Relaxed structures from a DFT study of interstitial Zn in Si2CN4 (Aea2)

They can include metastable forms and reference structures, such as a clean host or a free molecule. Learned potentials proposed many of the starting structures, and made any amorphous part.

A periodic cell (C12N48Si24Zn, charge +2), relaxed in r2SCAN:
85
Lattice="10.9346 0 0 5.4673 -6.963 -7.2743 5.4673 6.963 -7.2743" pbc="T T T"
C 10.983 0.008 -14.255
C 16.377 0.02 -14.328
C 19.075 -0.073 -11.869
C 13.718 0.141 -11.88
N 18.931 1.123 -11.881
N 13.665 1.342 -11.866
N 19.205 -1.273 -11.793
N 13.773 -1.069 -11.832
Si 7.669 -4.223 -9.701
Si 13.152 -4.106 -9.714
Si 10.403 -2.84 -9.724
Si 15.893 -2.817 -9.683
Si 11.486 2.807 -9.716
Si 16.927 2.788 -9.684
Si 8.733 4.076 -9.699
Si 14.224 4.156 -9.664
N 10.788 -1.223 -9.457
C 10.963 -0.028 -9.507
N 11.135 1.167 -9.496
N 16.237 -1.205 -9.365
C 16.357 -0.007 -9.414
N 16.47 1.194 -9.391
N 11.641 -3.818 -8.981
N 17.093 -3.825 -8.958
N 8.899 -3.232 -8.973
N 13.005 3.169 -8.958
N 10.262 3.768 -8.958
N 15.751 3.831 -8.95
N 14.374 -3.215 -8.943
N 7.545 3.051 -8.943
Si 6.008 -4.132 -7.264
Si 11.469 -4.141 -7.287
Si 8.753 -2.817 -7.324
Si 14.192 -2.834 -7.266
Si 7.686 2.845 -7.256
Si 13.142 2.801 -7.276
Si 10.422 4.17 -7.301
Si 15.876 4.169 -7.264
N 8.414 -1.113 -7.242
N 11.037 -5.745 -7.041
N 13.779 -1.218 -7.045
C 8.266 0.04 -7.005
C 13.623 -0.023 -7.046
N 13.448 1.169 -6.977
N 5.322 5.78 -6.951
N 10.784 5.786 -7.009
N 5.711 -5.765 -6.95
N 8.156 1.233 -6.645
N 12.981 -3.822 -6.527
N 7.516 -3.682 -6.527
N 15.712 -3.171 -6.527
N 10.267 -3.124 -6.543
N 6.157 3.164 -6.544
N 11.619 3.186 -6.538
N 14.36 3.774 -6.533
N 8.893 3.855 -6.526
Si 13.142 -4.205 -4.852
Si 7.705 -4.023 -4.854
Si 10.454 -2.816 -4.855
Si 5.978 2.824 -4.88
Si 11.444 2.863 -4.871
Si 14.169 4.097 -4.854
Si 8.742 4.322 -4.873
Si 4.919 -2.826 -4.849
C 10.912 0.027 -4.676
N 10.713 1.259 -4.66
Zn 8.658 1.452 -4.674
N 5.19 -1.161 -4.595
N 10.954 -1.161 -4.64
C 5.485 0.002 -4.614
N 5.837 1.166 -4.574
N 7.563 3.202 -4.162
N 11.626 -3.81 -4.093
N 6.185 -3.735 -4.102
N 3.424 -3.238 -4.099
N 8.909 -3.007 -4.099
N 12.97 3.06 -4.118
N 4.768 3.75 -4.117
N 10.241 3.861 -4.113
N 8.179 1.179 -2.654
C 8.266 0.002 -2.275
C 2.685 -0.087 -2.176
N 2.548 1.113 -2.159
N 2.805 -1.287 -2.138
N 8.382 -1.153 -2.004

A periodic cell (C12N48Si24Zn), relaxed in r2SCAN:
85
Lattice="10.9346 0 0 5.4673 -6.963 -7.2743 5.4673 6.963 -7.2743" pbc="T T T"
C 10.983 -0.005 -14.32
C 16.352 0.054 -14.311
N 13.759 -1.19 -11.868
N 19.263 -1.16 -11.895
C 13.671 0.017 -11.884
C 19.145 0.039 -11.925
N 19.024 1.237 -11.896
N 13.582 1.224 -11.844
Si 7.658 -4.123 -9.719
Si 13.126 -4.134 -9.662
Si 10.394 -2.785 -9.711
Si 15.862 -2.795 -9.713
Si 11.473 2.849 -9.702
Si 16.935 2.841 -9.716
Si 8.738 4.184 -9.715
Si 14.207 4.195 -9.667
N 16.221 -1.163 -9.497
C 10.919 0.033 -9.463
C 16.417 0.024 -9.482
N 10.704 -1.152 -9.412
N 11.125 1.22 -9.449
N 16.613 1.212 -9.409
N 17.085 -3.751 -8.957
N 11.61 -3.739 -8.952
N 8.897 -3.205 -8.972
N 14.352 -3.143 -8.956
N 12.985 3.207 -8.954
N 7.494 3.263 -8.974
N 10.247 3.81 -8.958
N 15.724 3.799 -8.952
Si 6.002 -4.135 -7.282
Si 11.442 -4.093 -7.277
Si 8.712 -2.812 -7.314
Si 14.2 -2.792 -7.278
N 8.235 -1.193 -7.255
C 8.19 0.009 -7.34
N 8.143 1.213 -7.329
Si 7.685 2.84 -7.323
Si 13.141 2.852 -7.278
Si 15.899 4.144 -7.276
Si 10.395 4.182 -7.282
C 13.677 0.031 -7.052
N 5.641 -5.768 -7.034
N 11.04 -5.712 -6.99
N 13.885 -1.156 -7.022
N 13.47 1.218 -7.024
N 5.397 5.757 -6.997
N 10.716 5.823 -7.022
N 7.519 -3.775 -6.521
N 12.961 -3.738 -6.53
N 15.715 -3.173 -6.532
N 10.227 -3.104 -6.532
N 6.17 3.135 -6.536
N 11.626 3.23 -6.536
N 8.884 3.791 -6.527
N 14.376 3.805 -6.533
Si 13.138 -4.111 -4.861
Si 4.937 -2.802 -4.862
Si 10.425 -2.775 -4.853
Si 11.473 2.856 -4.868
Si 14.197 4.184 -4.865
Si 7.698 -4.109 -4.838
Si 5.969 2.827 -4.849
Si 8.7 4.141 -4.849
Zn 8.234 0.079 -4.654
N 5.267 -1.16 -4.608
N 10.988 -1.198 -4.587
C 5.348 0.042 -4.615
C 11.077 0.008 -4.628
N 5.409 1.25 -4.561
N 11.196 1.207 -4.608
N 6.166 -3.759 -4.107
N 11.605 -3.806 -4.125
N 3.421 -3.142 -4.111
N 8.895 -3.083 -4.089
N 7.5 3.135 -4.084
N 12.978 3.22 -4.111
N 10.228 3.789 -4.112
N 4.789 3.864 -4.123
N 2.968 -1.15 -2.162
C 2.733 0.029 -2.207
N 2.492 1.207 -2.189
C 8.202 0.032 -2.061
N 8.416 -1.159 -1.945
N 7.988 1.223 -1.934

A periodic cell (C12N48Si24Zn, charge -2), relaxed in r2SCAN:
85
Lattice="10.9346 0 0 5.4673 -6.963 -7.2743 5.4673 6.963 -7.2743" pbc="T T T"
C 11.002 0.003 -14.272
C 16.368 0.049 -14.291
N 19.397 -1.171 -11.865
C 13.727 0.048 -11.867
C 19.164 0.006 -11.909
N 13.572 1.246 -11.853
N 18.94 1.185 -11.914
N 13.883 -1.151 -11.826
Si 7.656 -4.265 -9.72
Si 13.128 -4.088 -9.671
Si 10.363 -2.805 -9.681
Si 15.896 -2.824 -9.689
Si 16.932 2.805 -9.67
Si 11.405 2.896 -9.67
Si 14.209 4.189 -9.659
Si 8.571 4.259 -9.739
N 16.231 -1.188 -9.513
N 10.706 -1.142 -9.497
C 16.374 0.008 -9.474
C 10.861 0.055 -9.465
N 16.41 1.214 -9.446
N 11.038 1.253 -9.396
N 10.181 3.919 -8.959
N 17.1 -3.771 -8.917
N 11.627 -3.706 -8.914
N 8.885 -3.257 -8.916
N 14.367 -3.15 -8.929
N 7.514 3.117 -8.919
N 12.948 3.237 -8.933
N 15.717 3.801 -8.918
C 7.872 -0.024 -7.47
Si 14.217 -2.807 -7.251
Si 8.756 -2.69 -7.254
Si 13.115 2.852 -7.264
Si 10.365 4.188 -7.261
Si 6.047 -4.12 -7.249
Si 11.443 -4.075 -7.233
Si 7.706 2.713 -7.248
Si 15.9 4.141 -7.246
N 13.504 1.215 -7.05
N 5.713 -5.766 -6.959
N 11.057 -5.718 -7.036
N 13.854 -1.171 -6.982
N 8.61 -1.03 -6.956
C 13.68 0.022 -7.041
N 5.346 5.773 -6.964
N 8.221 1.143 -6.855
N 10.757 5.814 -6.932
N 12.986 -3.766 -6.513
N 7.539 -3.703 -6.489
N 15.727 -3.182 -6.51
N 10.277 -3.087 -6.453
N 6.159 3.139 -6.507
N 11.592 3.182 -6.513
N 8.861 3.817 -6.509
N 14.358 3.798 -6.518
Zn 9.685 0.256 -5.716
Si 7.715 -4.074 -4.822
Si 13.135 -4.143 -4.835
Si 4.936 -2.828 -4.83
Si 10.488 -2.69 -4.754
Si 6.009 2.812 -4.83
Si 11.502 2.773 -4.812
Si 8.744 4.163 -4.836
Si 14.216 4.156 -4.838
N 5.273 -1.187 -4.589
C 5.465 0.002 -4.579
N 11.22 1.114 -4.592
N 5.657 1.191 -4.502
N 10.895 -1.109 -4.378
N 6.181 -3.754 -4.074
N 11.626 -3.822 -4.079
N 3.454 -3.245 -4.096
N 8.916 -3.089 -4.061
N 7.508 3.226 -4.071
N 12.983 3.265 -4.091
N 10.239 3.733 -4.082
N 4.789 3.779 -4.086
C 11.595 -0.04 -4.012
C 12.816 -0.08 -2.919
N 2.304 -1.281 -2.615
N 2.333 1.052 -2.419
N 8.02 1.236 -2.157
N 8.376 -1.147 -2.059
C 8.2 0.044 -2.14

A periodic cell (C12N48Si24Zn, charge -4), relaxed in r2SCAN:
85
Lattice="10.9346 0 0 5.4673 -6.963 -7.2743 5.4673 6.963 -7.2743" pbc="T T T"
C 10.931 0.039 -14.276
N 19.33 -1.156 -11.9
C 13.702 0.04 -11.883
C 19.16 0.037 -11.894
N 13.523 1.237 -11.869
N 13.866 -1.16 -11.836
N 19.023 1.233 -11.843
Si 7.683 -4.1 -9.675
Si 10.388 -2.779 -9.692
Si 15.848 -2.838 -9.699
Si 11.457 2.849 -9.68
Si 16.866 2.849 -9.674
Si 8.7 4.163 -9.674
Si 13.091 -4.245 -9.644
N 10.779 -1.151 -9.563
Si 14.103 4.336 -9.619
N 16.156 -1.174 -9.485
C 10.907 0.04 -9.515
C 16.317 0.024 -9.442
N 11.089 1.226 -9.447
N 16.41 1.228 -9.366
N 12.983 3.126 -8.955
N 10.205 3.765 -8.954
N 11.607 -3.672 -8.939
N 17.098 -3.745 -8.915
N 14.353 -3.237 -8.934
N 8.877 -3.108 -8.936
N 7.467 3.204 -8.943
N 15.677 3.871 -8.929
C 8.126 0.018 -7.736
N 11.284 5.707 -7.357
Si 11.445 -4.248 -7.3
Si 14.166 -2.845 -7.272
Si 7.716 2.786 -7.271
Si 13.123 2.814 -7.272
Si 15.86 4.174 -7.257
Si 10.538 4.257 -7.295
N 11.26 -5.892 -7.218
Si 6.019 -4.093 -7.239
Si 8.75 -2.681 -7.245
N 13.842 -1.198 -7.075
C 13.699 -0.001 -7.07
N 5.671 -5.736 -6.979
N 8.018 1.154 -6.96
N 13.595 1.198 -7.038
N 8.398 -1.055 -6.938
N 5.27 5.813 -6.943
N 12.952 -3.763 -6.494
N 7.513 -3.703 -6.497
N 10.23 -3.238 -6.498
N 15.69 -3.17 -6.501
N 11.616 3.109 -6.497
N 6.175 3.234 -6.515
N 14.353 3.776 -6.505
N 8.931 3.862 -6.547
Zn 8.867 0.273 -5.392
Si 8.759 4.144 -4.855
Si 7.697 -4.06 -4.819
Si 13.083 -4.118 -4.826
Si 4.906 -2.802 -4.827
Si 10.425 -2.716 -4.83
Si 11.487 2.677 -4.811
Si 6.013 2.856 -4.847
Si 14.188 4.162 -4.839
N 5.263 -1.162 -4.592
N 11.079 -1.214 -4.556
C 5.43 0.032 -4.621
C 10.659 0.039 -4.636
N 5.582 1.227 -4.598
N 11.485 1.061 -4.459
N 6.142 -3.756 -4.09
N 11.561 -3.844 -4.081
N 3.386 -3.144 -4.086
N 7.524 3.176 -4.081
N 12.979 3.245 -4.061
N 10.251 3.74 -4.09
N 4.777 3.806 -4.1
N 8.86 -3.061 -4.046
N 2.898 -1.154 -2.126
C 2.751 0.044 -2.147
N 2.633 1.245 -2.08
N 7.847 1.13 -2.043
N 8.102 -1.159 -1.877
C 7.51 -0.034 -1.539
C 6.263 -0.067 -0.423

A periodic cell (C12N48Si24Zn, charge -3, atomic moments summing to 0.6 μB), relaxed in r2SCAN:
85
Lattice="10.9346 0 0 5.4673 -6.963 -7.2743 5.4673 6.963 -7.2743" pbc="T T T"
Zn 13.278 -0.085 -14.268
C 11.166 -0.02 -14.323
C 16.45 -0.026 -14.332
C 13.637 -0.02 -12.317
N 19.273 -1.225 -11.859
C 19.124 -0.03 -11.892
N 18.952 1.164 -11.844
N 13.893 -1.147 -11.667
N 13.52 1.141 -11.687
Si 7.689 -4.256 -9.675
Si 13.145 -4.144 -9.714
Si 10.394 -2.833 -9.693
Si 15.884 -2.827 -9.697
Si 11.467 2.806 -9.711
Si 16.936 2.828 -9.686
Si 14.194 4.121 -9.721
Si 8.734 4.248 -9.694
C 10.953 -0.015 -9.473
N 10.802 -1.211 -9.443
N 16.259 -1.194 -9.41
C 16.403 0.002 -9.449
N 11.077 1.182 -9.42
N 16.573 1.196 -9.404
N 11.627 -3.797 -8.95
N 17.097 -3.784 -8.953
N 8.882 -3.161 -8.953
N 7.518 3.187 -8.957
N 15.705 3.792 -8.955
N 14.364 -3.203 -8.941
N 12.976 3.177 -8.94
N 10.253 3.759 -8.949
Si 5.968 -4.2 -7.282
Si 11.471 -4.16 -7.275
Si 8.711 -2.846 -7.273
Si 14.211 -2.85 -7.268
Si 13.136 2.801 -7.273
Si 7.681 2.86 -7.279
Si 10.416 4.124 -7.286
Si 15.852 4.232 -7.274
C 13.63 -0.036 -7.067
N 13.478 1.159 -7.058
N 15.933 5.865 -7.058
N 11.113 -5.789 -7.01
N 5.363 -5.736 -7.045
N 8.377 -1.189 -6.999
N 13.768 -1.232 -7.017
C 8.204 0.008 -7.036
N 8.034 1.206 -7.014
N 10.909 5.733 -7.046
N 7.513 -3.834 -6.533
N 12.986 -3.817 -6.517
N 10.25 -3.193 -6.53
N 15.731 -3.132 -6.531
N 11.619 3.141 -6.52
N 6.167 3.238 -6.536
N 14.356 3.733 -6.51
N 8.895 3.832 -6.527
Si 6.01 2.841 -4.87
Si 7.69 -4.27 -4.838
Si 13.16 -4.158 -4.832
Si 10.399 -2.851 -4.846
Si 4.952 -2.826 -4.848
Si 11.46 2.81 -4.832
Si 14.186 4.103 -4.841
Si 8.724 4.254 -4.819
C 5.478 0.005 -4.654
N 5.644 1.201 -4.672
N 5.339 -1.19 -4.604
N 10.78 -1.22 -4.601
C 10.934 -0.023 -4.623
N 11.062 1.174 -4.61
N 6.165 -3.79 -4.1
N 11.629 -3.812 -4.101
N 3.443 -3.203 -4.1
N 8.887 -3.189 -4.117
N 7.519 3.171 -4.109
N 12.966 3.164 -4.09
N 4.78 3.778 -4.096
N 10.249 3.777 -4.093
N 3.017 -1.123 -2.301
N 2.644 1.148 -2.257
N 8.315 -1.211 -2.247
C 8.169 -0.016 -2.232
N 7.998 1.177 -2.18
C 2.705 -0.019 -1.659

A periodic cell (C12N48Si24Zn, charge -1, atomic moments summing to 0.6 μB), relaxed in r2SCAN:
85
Lattice="10.9346 0 0 5.4673 -6.963 -7.2743 5.4673 6.963 -7.2743" pbc="T T T"
C 11.017 -0.045 -14.275
C 16.343 0.085 -14.292
N 19.497 -1.134 -11.895
C 19.15 0.018 -11.93
N 18.8 1.168 -11.92
N 13.828 -1.156 -11.818
C 13.713 0.047 -11.826
N 13.597 1.248 -11.77
Si 8.583 4.253 -9.756
Si 7.662 -4.302 -9.746
Si 13.155 -4.092 -9.663
Si 10.375 -2.821 -9.684
Si 15.917 -2.822 -9.668
Si 16.939 2.825 -9.688
Si 11.403 2.889 -9.668
Si 14.204 4.188 -9.657
C 16.414 0.003 -9.475
N 16.497 1.206 -9.466
N 16.307 -1.197 -9.435
N 10.632 -1.145 -9.437
C 10.825 0.05 -9.442
N 11.009 1.248 -9.39
N 10.186 3.928 -8.96
N 17.113 -3.809 -8.923
N 11.651 -3.696 -8.922
N 8.906 -3.336 -8.932
N 14.381 -3.135 -8.927
N 7.527 3.111 -8.917
N 12.95 3.228 -8.931
N 15.716 3.781 -8.925
C 7.952 -0.016 -7.402
Si 6.031 -4.173 -7.254
Si 8.714 -2.805 -7.289
Si 13.123 2.857 -7.259
Si 15.921 4.107 -7.252
Si 10.374 4.221 -7.267
Si 11.444 -4.052 -7.246
Si 14.232 -2.797 -7.248
Si 7.727 2.748 -7.245
N 8.304 -1.182 -7.105
N 5.658 -5.806 -6.958
N 11.026 -5.681 -7.026
N 13.91 -1.155 -6.976
C 13.687 0.029 -7.022
N 13.46 1.214 -7.014
N 5.436 5.716 -6.971
N 10.729 5.85 -6.943
N 8.29 1.139 -6.827
N 7.537 -3.793 -6.487
N 12.979 -3.738 -6.518
N 15.739 -3.202 -6.511
N 10.258 -3.044 -6.487
N 6.175 3.079 -6.509
N 11.604 3.225 -6.511
N 8.88 3.815 -6.496
N 14.382 3.791 -6.519
Zn 9.654 0.463 -5.572
Si 7.716 -4.095 -4.805
Si 13.114 -4.137 -4.847
Si 4.935 -2.854 -4.831
Si 10.457 -2.655 -4.785
Si 6.032 2.783 -4.818
Si 11.522 2.859 -4.806
Si 8.75 4.18 -4.821
Si 14.255 4.178 -4.844
N 5.241 -1.205 -4.58
C 5.468 -0.023 -4.559
N 10.795 -0.994 -4.53
N 5.706 1.159 -4.482
N 11.192 1.214 -4.519
N 6.183 -3.767 -4.071
N 11.617 -3.745 -4.086
N 3.459 -3.292 -4.096
N 8.903 -3.063 -4.072
C 11.559 0.01 -4.052
N 7.543 3.19 -4.075
N 13.008 3.306 -4.09
N 4.822 3.775 -4.091
N 10.262 3.803 -4.076
C 12.797 -0.106 -2.98
N 2.251 -1.324 -2.7
N 2.339 1.014 -2.485
C 8.219 0.045 -2.111
N 8.053 1.24 -2.118
N 8.388 -1.148 -2.048

A periodic cell (C12N48Si24Zn, charge +1, atomic moments summing to 0.6 μB), relaxed in r2SCAN:
85
Lattice="10.9346 0 0 5.4673 -6.963 -7.2743 5.4673 6.963 -7.2743" pbc="T T T"
C 10.912 -0.045 -14.311
C 16.46 -0.008 -14.34
N 19.245 -1.268 -11.858
C 19.087 -0.075 -11.902
N 18.917 1.118 -11.889
C 13.657 -0.017 -11.769
N 13.509 1.188 -11.77
N 13.811 -1.209 -11.719
Si 13.136 -4.171 -9.698
Si 7.675 -4.14 -9.71
Si 10.402 -2.802 -9.712
Si 15.877 -2.828 -9.695
Si 11.444 2.83 -9.703
Si 16.931 2.8 -9.697
Si 8.722 4.121 -9.746
Si 14.186 4.126 -9.692
C 10.882 0.024 -9.473
N 10.752 -1.175 -9.444
N 16.269 -1.216 -9.396
C 16.436 -0.022 -9.433
N 11.004 1.224 -9.444
N 16.607 1.172 -9.404
N 11.618 -3.777 -8.965
N 17.094 -3.823 -8.953
N 14.361 -3.204 -8.956
N 12.965 3.146 -8.951
N 10.237 3.838 -8.963
N 15.703 3.761 -8.955
N 8.882 -3.163 -8.947
N 7.509 3.206 -8.949
Si 5.992 -4.185 -7.286
Si 11.452 -4.137 -7.296
Si 14.192 -2.869 -7.28
Si 8.732 -2.776 -7.274
Si 7.69 2.847 -7.273
Si 13.12 2.758 -7.279
Si 10.425 4.146 -7.274
Si 15.851 4.093 -7.277
Zn 8.424 -6.012 -7.114
N 5.779 -5.84 -7.008
N 10.904 -5.75 -7.048
N 13.821 -1.258 -6.966
N 8.253 -1.194 -6.961
C 13.638 -0.067 -7.038
C 8.185 0.016 -7.025
N 13.449 1.122 -7.046
N 8.108 1.218 -7.027
N 10.951 5.757 -7.025
N 16.117 5.75 -7.003
N 7.578 -3.91 -6.548
N 12.974 -3.861 -6.543
N 10.249 -3.152 -6.532
N 15.718 -3.239 -6.538
N 11.604 3.131 -6.53
N 6.166 3.172 -6.528
N 14.351 3.708 -6.527
N 8.894 3.852 -6.52
Si 13.126 -4.213 -4.863
Si 4.923 -2.85 -4.869
Si 6.001 2.792 -4.855
Si 14.195 4.086 -4.859
Si 7.674 -4.148 -4.804
Si 10.413 -2.826 -4.843
Si 11.449 2.789 -4.847
Si 8.729 4.14 -4.825
N 5.257 -1.217 -4.633
N 10.795 -1.214 -4.56
C 5.439 -0.025 -4.65
C 10.924 -0.017 -4.583
N 5.609 1.168 -4.606
N 11.054 1.181 -4.53
N 6.155 -3.783 -4.108
N 11.618 -3.824 -4.108
N 3.425 -3.26 -4.122
N 8.89 -3.173 -4.101
N 7.521 3.135 -4.104
N 12.985 3.104 -4.11
N 4.783 3.767 -4.105
N 10.258 3.797 -4.102
N 2.832 -1.178 -2.442
C 2.725 0.004 -2.339
C 8.169 -0.027 -2.169
N 8.335 -1.22 -2.149
N 7.995 1.165 -2.116
N 2.649 1.197 -2.032

A periodic cell (C12N48Si24Zn, charge +2), relaxed in r2SCAN:
85
Lattice="10.9346 0 0 5.4673 -6.963 -7.2743 5.4673 6.963 -7.2743" pbc="T T T"
C 10.954 0.01 -14.25
C 16.362 0.018 -14.333
C 19.068 -0.086 -11.86
C 13.689 0.142 -11.876
N 18.894 1.106 -11.873
N 13.61 1.34 -11.858
N 19.233 -1.281 -11.783
N 13.766 -1.066 -11.829
Si 7.641 -4.223 -9.704
Si 13.136 -4.107 -9.711
Si 10.387 -2.856 -9.725
Si 15.87 -2.807 -9.678
Si 11.462 2.803 -9.721
Si 16.907 2.792 -9.684
Si 8.711 4.078 -9.704
Si 14.205 4.153 -9.665
N 10.78 -1.233 -9.511
C 10.946 -0.035 -9.543
N 11.112 1.16 -9.522
C 16.339 -0.001 -9.406
N 16.453 1.198 -9.39
N 16.218 -1.199 -9.346
N 11.624 -3.826 -8.973
N 17.07 -3.818 -8.956
N 8.878 -3.237 -8.979
N 12.982 3.167 -8.964
N 10.235 3.754 -8.959
N 14.349 -3.208 -8.94
N 7.523 3.062 -8.943
N 15.731 3.83 -8.948
Si 5.988 -4.132 -7.263
Si 11.443 -4.147 -7.279
Si 8.738 -2.815 -7.331
Si 14.167 -2.831 -7.262
Si 13.121 2.797 -7.282
Si 7.67 2.85 -7.258
Si 10.405 4.168 -7.304
Si 15.855 4.169 -7.263
N 8.396 -1.113 -7.238
N 10.992 -5.744 -7.026
N 13.724 -1.225 -7.026
C 8.26 0.045 -7.019
C 13.592 -0.027 -7.038
N 13.438 1.169 -6.978
N 10.796 5.78 -7.036
N 5.681 -5.762 -6.945
N 5.294 5.781 -6.945
N 8.162 1.241 -6.67
N 12.965 -3.84 -6.532
N 7.497 -3.675 -6.528
N 15.691 -3.166 -6.529
N 10.245 -3.119 -6.538
N 6.14 3.166 -6.541
N 11.6 3.181 -6.538
N 14.339 3.764 -6.532
N 8.872 3.865 -6.533
Si 13.112 -4.222 -4.854
Si 7.675 -4.02 -4.854
Si 4.88 -2.822 -4.851
Si 10.433 -2.813 -4.851
Si 5.98 2.804 -4.881
Si 11.412 2.86 -4.87
Si 14.159 4.081 -4.852
Si 8.737 4.326 -4.877
C 10.871 0.031 -4.668
N 10.665 1.261 -4.653
Zn 8.591 1.431 -4.671
N 10.928 -1.158 -4.629
N 5.102 -1.146 -4.584
C 5.489 -0.012 -4.622
N 5.943 1.123 -4.607
N 7.552 3.218 -4.159
N 11.602 -3.811 -4.092
N 6.16 -3.708 -4.103
N 3.396 -3.258 -4.1
N 8.882 -3.007 -4.103
N 12.944 3.061 -4.123
N 4.75 3.692 -4.112
N 10.23 3.872 -4.107
N 8.177 1.183 -2.62
C 8.251 0.001 -2.261
C 2.668 -0.084 -2.181
N 2.525 1.115 -2.163
N 2.796 -1.283 -2.143
N 8.356 -1.16 -2.012

A periodic cell (C12N48Si24Zn, charge +1, atomic moments summing to 0.6 μB), relaxed in r2SCAN:
85
Lattice="10.9346 0 0 5.4673 -6.963 -7.2743 5.4673 6.963 -7.2743" pbc="T T T"
C 10.974 -0.004 -14.274
C 16.345 0.071 -14.324
C 13.649 0.03 -11.854
C 19.1 -0.035 -11.898
N 13.584 1.233 -11.859
N 18.952 1.16 -11.915
N 13.705 -1.181 -11.785
N 19.238 -1.232 -11.821
Si 7.662 -4.185 -9.704
Si 10.378 -2.787 -9.709
Si 15.885 -2.812 -9.683
Si 11.483 2.841 -9.694
Si 16.932 2.802 -9.69
Si 8.733 4.118 -9.704
Si 14.224 4.18 -9.673
Si 13.127 -4.125 -9.637
N 10.666 -1.151 -9.457
C 10.901 0.031 -9.47
N 16.272 -1.202 -9.393
C 16.402 -0.005 -9.431
N 11.124 1.215 -9.42
N 16.535 1.192 -9.397
N 8.886 -3.222 -8.965
N 10.255 3.807 -8.951
N 17.086 -3.812 -8.946
N 11.618 -3.707 -8.948
N 14.36 -3.16 -8.948
N 7.532 3.125 -8.95
N 12.997 3.205 -8.95
N 15.741 3.802 -8.941
Si 6.002 -4.148 -7.261
Si 11.444 -4.084 -7.273
Si 8.718 -2.814 -7.309
Si 14.202 -2.801 -7.265
N 8.27 -1.158 -7.25
Si 7.682 2.85 -7.272
Si 13.135 2.835 -7.275
Si 10.408 4.203 -7.281
Si 15.884 4.155 -7.261
C 8.183 0.027 -7.157
N 5.674 -5.773 -6.966
N 10.993 -5.691 -7.023
N 13.844 -1.176 -7.01
C 13.65 0.013 -7.031
N 13.444 1.201 -6.986
N 5.343 5.765 -6.967
N 10.75 5.834 -7.017
N 8.128 1.225 -6.861
N 12.968 -3.763 -6.526
N 7.516 -3.745 -6.511
N 15.712 -3.185 -6.519
N 10.238 -3.082 -6.528
N 6.167 3.164 -6.517
N 11.624 3.235 -6.528
N 8.887 3.835 -6.516
N 14.367 3.781 -6.524
Si 13.13 -4.171 -4.86
Si 11.454 2.859 -4.864
Si 14.193 4.131 -4.852
Si 7.699 -4.1 -4.836
Si 4.925 -2.838 -4.843
Si 10.436 -2.794 -4.84
Si 5.981 2.807 -4.849
Si 8.73 4.209 -4.838
Zn 8.502 1.024 -4.692
N 5.232 -1.192 -4.585
N 10.958 -1.179 -4.584
C 5.426 -0.009 -4.601
C 11.002 0.017 -4.641
N 5.651 1.181 -4.556
N 10.885 1.24 -4.642
N 6.176 -3.763 -4.096
N 11.617 -3.809 -4.096
N 3.421 -3.225 -4.096
N 8.905 -3.091 -4.092
N 7.575 3.069 -4.11
N 12.981 3.123 -4.114
N 4.794 3.799 -4.108
N 10.248 3.837 -4.099
N 2.831 -1.24 -2.158
C 2.695 -0.044 -2.192
N 2.544 1.151 -2.169
N 8.434 -1.154 -2.057
C 8.185 0.022 -2.055
N 7.944 1.21 -1.987

A periodic cell (C12N48Si24Zn), relaxed in r2SCAN:
85
Lattice="10.9346 0 0 5.4673 -6.963 -7.2743 5.4673 6.963 -7.2743" pbc="T T T"
C 11.049 -0.001 -14.281
C 16.327 0.011 -14.338
C 19.105 -0.092 -12.225
N 13.848 -1.123 -11.866
C 13.74 0.078 -11.875
N 18.898 1.084 -11.765
N 13.642 1.281 -11.829
N 19.356 -1.208 -11.61
Si 7.681 -4.175 -9.68
Si 13.148 -4.115 -9.717
Si 10.415 -2.858 -9.691
Si 15.886 -2.815 -9.665
Si 11.478 2.772 -9.681
Si 16.934 2.794 -9.681
Si 8.734 4.1 -9.705
Si 14.207 4.155 -9.646
C 11 -0.058 -9.459
N 10.871 -1.255 -9.424
N 16.216 -1.195 -9.351
C 16.379 -0.001 -9.388
N 11.165 1.137 -9.421
N 16.512 1.196 -9.341
N 11.636 -3.844 -8.939
N 17.1 -3.8 -8.923
N 8.91 -3.218 -8.922
N 14.367 -3.21 -8.923
N 7.505 3.181 -8.924
N 12.992 3.164 -8.924
N 10.245 3.729 -8.939
N 15.726 3.796 -8.926
Si 8.763 -2.786 -7.265
Si 7.681 2.837 -7.253
Si 10.409 4.131 -7.278
Si 15.887 4.141 -7.251
Si 11.456 -4.152 -7.249
Si 6.042 -4.126 -7.241
Si 14.185 -2.857 -7.242
Si 13.145 2.804 -7.241
N 8.418 -1.15 -7.063
N 10.83 5.764 -7.08
N 10.939 -5.752 -7.003
N 13.815 -1.213 -6.992
C 8.253 0.042 -7.042
C 13.69 -0.013 -6.999
N 8.094 1.234 -6.952
N 5.284 5.788 -7.011
N 5.84 -5.792 -6.949
N 13.571 1.192 -6.946
Zn 13.652 6.333 -6.934
N 12.98 -3.849 -6.51
N 7.533 -3.71 -6.487
N 15.708 -3.225 -6.504
N 10.272 -3.137 -6.497
N 6.153 3.172 -6.507
N 11.626 3.176 -6.504
N 8.889 3.838 -6.515
N 14.327 3.87 -6.515
Si 13.131 -4.29 -4.823
Si 7.702 -4.079 -4.818
Si 4.917 -2.862 -4.824
Si 10.441 -2.791 -4.813
Si 6.016 2.796 -4.834
Si 11.46 2.832 -4.821
Si 8.742 4.206 -4.838
Si 14.193 4.177 -4.772
N 5.252 -1.218 -4.583
C 5.496 -0.036 -4.619
C 10.948 0.021 -4.582
N 5.753 1.143 -4.597
N 11.006 1.225 -4.566
N 10.883 -1.183 -4.531
N 6.171 -3.794 -4.076
N 11.608 -3.821 -4.079
N 3.411 -3.253 -4.093
N 8.886 -3.058 -4.063
N 12.987 3.129 -4.083
N 7.516 3.244 -4.097
N 4.777 3.706 -4.077
N 10.256 3.834 -4.08
N 8.097 1.179 -2.392
N 2.95 -1.221 -2.18
C 2.752 -0.032 -2.188
C 8.227 0.005 -2.23
N 2.556 1.157 -2.135
N 8.343 -1.174 -1.88
